Relaxed structures: Al4PAs3

In Al4PAs3, every Al atom was replaced by Ga or In. Each began in the structure of Al4PAs3, and the atoms and the lattice relaxed within its symmetry.

Al4PAs3 (Pm), relaxed in optPBE-vdW (VASP):
{"group": "Pm", "cell": {"a": 6.601, "b": 4.013, "c": 6.947, "beta": 90.0}, "sites": [["Al", "1a", 0.5117, 0, 0.6667], ["Al", "1a", 0.9967, 0, 0.341], ["Al", "1b", 0.498, 0.5, 0.1664], ["Al", "1b", 0.9971, 0.5, 0.8259], ["As", "1a", 0.3737, 0, 0.3361], ["As", "1b", 0.3756, 0.5, 0.8303], ["As", "1b", 0.8745, 0.5, 0.1659], ["P", "1a", 0.8767, 0, 0.6677]]}

Al4PAs3 (Pm), relaxed in LDA (Quantum ESPRESSO):
{"group": "Pm", "cell": {"a": 6.474, "b": 3.942, "c": 6.82, "beta": 90.0}, "sites": [["Al", "1a", 0.0033, 0, 0.6595], ["Al", "1a", 0.4889, 0, 0.3332], ["Al", "1b", 0.0028, 0.5, 0.1736], ["Al", "1b", 0.502, 0.5, 0.8336], ["As", "1a", 0.6262, 0, 0.6641], ["As", "1b", 0.1252, 0.5, 0.8341], ["As", "1b", 0.6244, 0.5, 0.1697], ["P", "1a", 0.1231, 0, 0.3321]]}

Al4PAs3 (Pm), relaxed in PBEsol+D3 (SIESTA):
{"group": "Pm", "cell": {"a": 6.532, "b": 3.972, "c": 6.872, "beta": 90.0}, "sites": [["Al", "1a", 0.5117, 0, 0.3332], ["Al", "1a", 0.9968, 0, 0.6592], ["Al", "1b", 0.498, 0.5, 0.8337], ["Al", "1b", 0.9973, 0.5, 0.1739], ["As", "1a", 0.3735, 0, 0.664], ["As", "1b", 0.3753, 0.5, 0.1698], ["As", "1b", 0.8745, 0.5, 0.8342], ["P", "1a", 0.8769, 0, 0.332]]}

Ga4PAs3 (Pm), relaxed in r2SCAN (VASP):
{"group": "Pm", "cell": {"a": 6.52, "b": 3.956, "c": 6.848, "beta": 90.01}, "sites": [["As", "1a", 0.3736, 0, 0.3362], ["As", "1b", 0.3758, 0.5, 0.8307], ["As", "1b", 0.874, 0.5, 0.1658], ["Ga", "1a", 0.5117, 0, 0.6671], ["Ga", "1a", 0.9969, 0, 0.3404], ["Ga", "1b", 0.4979, 0.5, 0.1668], ["Ga", "1b", 0.9977, 0.5, 0.8259], ["P", "1a", 0.8764, 0, 0.6672]]}

Ga4PAs3 (Pm), relaxed in optPBE-vdW (VASP):
{"group": "Pm", "cell": {"a": 6.636, "b": 4.025, "c": 6.963, "beta": 90.0}, "sites": [["As", "1a", 0.3735, 0, 0.3359], ["As", "1b", 0.3758, 0.5, 0.83], ["As", "1b", 0.8739, 0.5, 0.1663], ["Ga", "1a", 0.5122, 0, 0.6665], ["Ga", "1a", 0.9969, 0, 0.3414], ["Ga", "1b", 0.4979, 0.5, 0.1662], ["Ga", "1b", 0.9976, 0.5, 0.8259], ["P", "1a", 0.8762, 0, 0.6677]]}

Ga4PAs3 (Pm), relaxed in LDA (Quantum ESPRESSO):
{"group": "Pm", "cell": {"a": 6.45, "b": 3.916, "c": 6.772, "beta": 90.0}, "sites": [["As", "1a", 0.3735, 0, 0.336], ["As", "1b", 0.3755, 0.5, 0.8302], ["As", "1b", 0.8742, 0.5, 0.1661], ["Ga", "1a", 0.5119, 0, 0.6668], ["Ga", "1a", 0.9969, 0, 0.341], ["Ga", "1b", 0.4979, 0.5, 0.1663], ["Ga", "1b", 0.9976, 0.5, 0.8259], ["P", "1a", 0.8764, 0, 0.6677]]}

In4PAs3 (Pm), relaxed in optPBE-vdW (VASP):
{"group": "Pm", "cell": {"a": 7.15, "b": 4.344, "c": 7.523, "beta": 90.0}, "sites": [["As", "1a", 0.3734, 0, 0.336], ["As", "1b", 0.3754, 0.5, 0.8302], ["As", "1b", 0.8742, 0.5, 0.1658], ["In", "1a", 0.5115, 0, 0.6666], ["In", "1a", 0.9969, 0, 0.3406], ["In", "1b", 0.498, 0.5, 0.166], ["In", "1b", 0.9978, 0.5, 0.8268], ["P", "1a", 0.8767, 0, 0.668]]}

In4PAs3 (Pm), relaxed in LDA (Quantum ESPRESSO):
{"group": "Pm", "cell": {"a": 6.932, "b": 4.217, "c": 7.299, "beta": 90.01}, "sites": [["As", "1a", 0.3735, 0, 0.3359], ["As", "1b", 0.3753, 0.5, 0.8302], ["As", "1b", 0.8745, 0.5, 0.1657], ["In", "1a", 0.5112, 0, 0.6668], ["In", "1a", 0.9969, 0, 0.3404], ["In", "1b", 0.4981, 0.5, 0.166], ["In", "1b", 0.9977, 0.5, 0.8268], ["P", "1a", 0.8769, 0, 0.6681]]}

In4PAs3 (Pm), relaxed in PBEsol+D3 (SIESTA):
{"group": "Pm", "cell": {"a": 6.997, "b": 4.26, "c": 7.373, "beta": 90.02}, "sites": [["As", "1a", 0.3735, 0, 0.336], ["As", "1b", 0.3753, 0.5, 0.8301], ["As", "1b", 0.8744, 0.5, 0.1657], ["In", "1a", 0.5113, 0, 0.6668], ["In", "1a", 0.9968, 0, 0.3403], ["In", "1b", 0.4978, 0.5, 0.166], ["In", "1b", 0.9978, 0.5, 0.8269], ["P", "1a", 0.8771, 0, 0.6682]]}

Ga4PAs3 (Pm), held on the lattice of Al4PAs3, relaxed in r2SCAN (VASP):
{"group": "Pm", "cell": {"a": 6.524, "b": 3.97, "c": 6.871, "beta": 90.0}, "sites": [["As", "1a", 0.3738, 0, 0.664], ["As", "1b", 0.376, 0.5, 0.1694], ["As", "1b", 0.8742, 0.5, 0.8339], ["Ga", "1a", 0.5115, 0, 0.3332], ["Ga", "1a", 0.9968, 0, 0.6595], ["Ga", "1b", 0.4977, 0.5, 0.8335], ["Ga", "1b", 0.9975, 0.5, 0.1738], ["P", "1a", 0.8766, 0, 0.3327]]}

Ga4PAs3 (Pm), held on the lattice of Al4PAs3, relaxed in PBEsol (VASP):
{"group": "Pm", "cell": {"a": 6.522, "b": 3.974, "c": 6.875, "beta": 90.0}, "sites": [["As", "1a", 0.3739, 0, 0.3359], ["As", "1b", 0.376, 0.5, 0.8302], ["As", "1b", 0.8744, 0.5, 0.1662], ["Ga", "1a", 0.5116, 0, 0.6667], ["Ga", "1a", 0.9966, 0, 0.3411], ["Ga", "1b", 0.4976, 0.5, 0.1663], ["Ga", "1b", 0.9973, 0.5, 0.8259], ["P", "1a", 0.8766, 0, 0.6676]]}

Ga4PAs3 (Pm), held on the lattice of Al4PAs3, relaxed in optPBE-vdW (VASP):
{"group": "Pm", "cell": {"a": 6.601, "b": 4.014, "c": 6.947, "beta": 90.0}, "sites": [["As", "1a", 0.3736, 0, 0.3361], ["As", "1b", 0.3759, 0.5, 0.8302], ["As", "1b", 0.8741, 0.5, 0.1661], ["Ga", "1a", 0.5121, 0, 0.6667], ["Ga", "1a", 0.9968, 0, 0.3412], ["Ga", "1b", 0.4977, 0.5, 0.1664], ["Ga", "1b", 0.9975, 0.5, 0.8258], ["P", "1a", 0.8764, 0, 0.6675]]}

Ga4PAs3 (Pm), held on the lattice of Al4PAs3, relaxed in LDA (Quantum ESPRESSO):
{"group": "Pm", "cell": {"a": 6.474, "b": 3.942, "c": 6.82, "beta": 90.0}, "sites": [["As", "1a", 0.6262, 0, 0.6641], ["As", "1b", 0.1256, 0.5, 0.8339], ["As", "1b", 0.6241, 0.5, 0.1697], ["Ga", "1a", 0.0033, 0, 0.659], ["Ga", "1a", 0.4885, 0, 0.3332], ["Ga", "1b", 0.0027, 0.5, 0.174], ["Ga", "1b", 0.5022, 0.5, 0.8337], ["P", "1a", 0.1235, 0, 0.3324]]}

Ga4PAs3 (Pm), held on the lattice of Al4PAs3, relaxed in PBEsol+D3 (SIESTA):
{"group": "Pm", "cell": {"a": 6.532, "b": 3.972, "c": 6.872, "beta": 90.0}, "sites": [["As", "1a", 0.3736, 0, 0.6639], ["As", "1b", 0.3755, 0.5, 0.1698], ["As", "1b", 0.8742, 0.5, 0.834], ["Ga", "1a", 0.5121, 0, 0.3332], ["Ga", "1a", 0.9968, 0, 0.6588], ["Ga", "1b", 0.4977, 0.5, 0.8337], ["Ga", "1b", 0.9975, 0.5, 0.1742], ["P", "1a", 0.8766, 0, 0.3323]]}
